Relaxed structures: MgZnO2

In MgZnO2, one Mg atom in 6 (site 3 of 3) was replaced by Cu, Sn or Sb. All runs used one cell of 24 atoms, in which the atoms and the lattice relaxed.

MgZnO2 (Pm), relaxed in r2SCAN (VASP):
{"group": "Pm", "cell": {"a": 4.538, "b": 3.232, "c": 9.674, "beta": 90.01}, "sites": [["Mg", "1a", 0.9961, 0, 0.0007], ["Mg", "1b", 0.4962, 0.5, 0.8329], ["Mg", "1b", 0.4993, 0.5, 0.4995], ["O", "1a", 0.2496, 0, 0.1653], ["O", "1a", 0.2503, 0, 0.8356], ["O", "1a", 0.2547, 0, 0.5007], ["O", "1b", 0.7452, 0.5, 0.6666], ["O", "1b", 0.7499, 0.5, 0.3343], ["O", "1b", 0.7513, 0.5, 0.9975], ["Zn", "1a", 0, 0, 0.6674], ["Zn", "1a", 0.0034, 0, 0.3338], ["Zn", "1b", 0.504, 0.5, 0.1657]]}

MgZnO2 (Pm), relaxed in PBEsol (VASP):
{"group": "Pm", "cell": {"a": 4.536, "b": 3.24, "c": 9.681, "beta": 90.01}, "sites": [["Mg", "1a", 0.9957, 0, 0.0014], ["Mg", "1b", 0.4958, 0.5, 0.8326], ["Mg", "1b", 0.4991, 0.5, 0.499], ["O", "1a", 0.2493, 0, 0.8354], ["O", "1a", 0.2513, 0, 0.1661], ["O", "1a", 0.2535, 0, 0.5008], ["O", "1b", 0.7466, 0.5, 0.6663], ["O", "1b", 0.7504, 0.5, 0.9978], ["O", "1b", 0.7515, 0.5, 0.3335], ["Zn", "1a", 0.0033, 0, 0.3338], ["Zn", "1a", 0.9997, 0, 0.6675], ["Zn", "1b", 0.5039, 0.5, 0.1658]]}

Cu substituting for Mg (site 3 of 3) in MgZnO2 (Pm), 1 in 6, spin-polarized, relaxed in r2SCAN (VASP):
24
Lattice="-4.437 3.2699 -0.0065 4.437 3.2699 0.0065 -0.014 -3.2699 -9.7557" pbc="T T T"
O -1.111 0.016 -8.146
O 3.326 -0.016 -8.14
Zn -2.261 1.635 -8.146
Zn 2.228 1.635 -8.119
Zn -0.017 0.001 -6.5
O -3.335 1.635 -6.495
O 1.104 1.635 -6.493
Zn -0.017 3.269 -6.5
O -1.142 -0.009 -4.875
Mg -2.206 1.635 -4.883
Mg 2.203 1.635 -4.873
O -1.142 3.279 -4.875
Zn -0.008 -0.023 -3.25
O -3.306 1.635 -3.272
O 1.077 1.635 -3.26
Zn -0.008 3.293 -3.25
Cu -2.09 1.635 -1.6
Mg 2.159 1.635 -1.638
O 3.295 3.211 -1.601
O -1.142 3.329 -1.607
O 1.067 1.635 -0.019
Mg 0.019 3.286 -0.004
O 1.149 4.905 -0.005
Mg 0.019 6.523 -0.004

Cu substituting for Mg (site 3 of 3) in MgZnO2 (Pm), 1 in 6, spin-polarized, relaxed in PBEsol (VASP):
24
Lattice="-4.4943 3.2414 -0.0021 4.4943 3.2414 0.0021 -0.0044 -3.2414 -9.7376" pbc="T T T"
Mg -4.485 0.005 -9.736
Mg 0.009 -0.005 -9.734
O 1.134 1.621 -9.727
O -1.121 0.005 -8.121
O 3.374 -0.005 -8.119
Zn -2.268 1.621 -8.125
Zn 2.243 1.621 -8.107
Zn -0.01 -0.002 -6.49
O -3.365 1.621 -6.487
O 1.123 1.621 -6.482
Zn -0.01 3.243 -6.49
O -1.133 -0.006 -4.865
Mg -2.229 1.621 -4.875
Mg 2.247 1.621 -4.873
O -1.133 3.247 -4.865
O -3.36 1.621 -3.267
O 1.12 1.621 -3.258
Zn -0.011 0 -3.237
Zn -0.011 3.241 -3.237
Cu -2.234 1.621 -1.623
Mg 2.219 1.621 -1.636
O 3.363 3.218 -1.61
O -1.131 3.264 -1.612
O 1.117 1.621 -0.015

Sn substituting for Mg (site 3 of 3) in MgZnO2 (Pm), 1 in 6, relaxed in r2SCAN (VASP):
24
Lattice="-4.5911 3.2609 -0.0431 4.5911 3.2609 0.0431 -0.0926 -3.2609 -9.8714" pbc="T T T"
Mg -4.607 0.008 -9.808
Mg -0.016 -0.008 -9.765
O 1.095 1.63 -9.673
Zn -2.352 1.63 -8.282
O -1.204 0.004 -8.205
O 3.387 -0.004 -8.161
Zn 2.26 1.63 -8.064
O -3.548 1.63 -6.726
Zn -0.078 0.007 -6.554
Zn -0.078 3.254 -6.554
O 1.086 1.63 -6.475
Mg -2.416 1.63 -5.119
O -1.281 0.045 -4.972
O -1.281 3.216 -4.972
Mg 2.267 1.63 -4.886
O -3.771 1.63 -3.743
Zn -0.073 0.051 -3.367
Zn -0.073 3.21 -3.367
O 1.16 1.63 -3.238
Sn -2.342 1.63 -1.77
Mg 2.322 1.63 -1.612
O -1.014 3.346 -1.551
O 3.577 3.176 -1.507
O 1.187 1.63 0

Sn substituting for Mg (site 3 of 3) in MgZnO2 (Pm), 1 in 6, relaxed in PBEsol (VASP):
24
Lattice="-4.5906 3.2677 -0.0226 4.5906 3.2677 0.0226 -0.0486 -3.2677 -9.8704" pbc="T T T"
Mg -4.589 0.014 -9.788
Mg 0.002 -0.014 -9.766
O 1.087 1.634 -9.652
Zn -2.325 1.634 -8.272
O -1.188 -0.001 -8.193
O 3.403 0.001 -8.17
Zn 2.276 1.634 -8.076
O -3.514 1.634 -6.701
Zn -0.042 0.005 -6.559
Zn -0.042 3.263 -6.559
O 1.104 1.634 -6.484
Mg -2.353 1.634 -5.11
O -1.228 0.03 -4.964
O -1.228 3.238 -4.964
Mg 2.292 1.634 -4.902
O -3.658 1.634 -3.661
Zn -0.041 0.044 -3.363
Zn -0.041 3.224 -3.363
O 1.168 1.634 -3.262
Sn -2.36 1.634 -1.74
Mg 2.314 1.634 -1.63
O 3.577 3.18 -1.563
O -1.013 3.355 -1.586
O 1.176 1.634 -0.009

Sb substituting for Mg (site 3 of 3) in MgZnO2 (Pm), 1 in 6, relaxed in r2SCAN (VASP):
24
Lattice="-4.5751 3.2428 0.0098 4.5751 3.2428 -0.0098 0.0225 -3.2428 -9.9613" pbc="T T T"
Mg 0.039 -3.189 -9.871
Mg 0.039 -0.054 -9.871
O 1.046 1.621 -9.63
O -1.117 -0.022 -8.275
O 3.458 0.022 -8.284
Zn -2.24 1.621 -8.327
Zn 2.307 1.621 -8.124
O -3.409 1.621 -6.733
Zn 0.018 -0.004 -6.632
Zn 0.018 3.247 -6.632
O 1.159 1.621 -6.525
Mg -2.245 1.621 -5.166
O -1.141 0.017 -5.004
Mg 2.345 1.621 -4.962
O -1.141 3.226 -5.004
O -3.511 1.621 -3.694
Zn 0.013 0.065 -3.392
Zn 0.013 3.178 -3.392
O 1.238 1.621 -3.335
Sb -2.643 1.621 -1.68
Mg 2.303 1.621 -1.662
O 3.561 3.229 -1.651
O -1.014 3.257 -1.641
O 1.194 1.621 -0.01

Sb substituting for Mg (site 3 of 3) in MgZnO2 (Pm), 1 in 6, relaxed in PBEsol (VASP):
24
Lattice="-4.5615 3.2526 0.009 4.5615 3.2526 -0.009 0.0208 -3.2526 -9.9732" pbc="T T T"
Mg 0.036 -3.2 -9.878
Mg 0.036 -0.052 -9.878
O 1.053 1.626 -9.651
O -1.12 -0.019 -8.276
O 3.441 0.019 -8.285
Zn -2.237 1.626 -8.336
Zn 2.302 1.626 -8.135
O -3.408 1.626 -6.746
Zn 0.019 -0.003 -6.641
Zn 0.019 3.256 -6.641
O 1.151 1.626 -6.542
Mg -2.236 1.626 -5.175
O -1.131 0.017 -5.009
Mg 2.34 1.626 -4.971
O -1.131 3.235 -5.009
O -3.506 1.626 -3.693
Zn 0.01 0.064 -3.391
Zn 0.01 3.188 -3.391
O 1.226 1.626 -3.342
Sb -2.622 1.626 -1.689
Mg 2.294 1.626 -1.667
O 3.547 3.239 -1.653
O -1.015 3.266 -1.644
O 1.192 1.626 -0.007
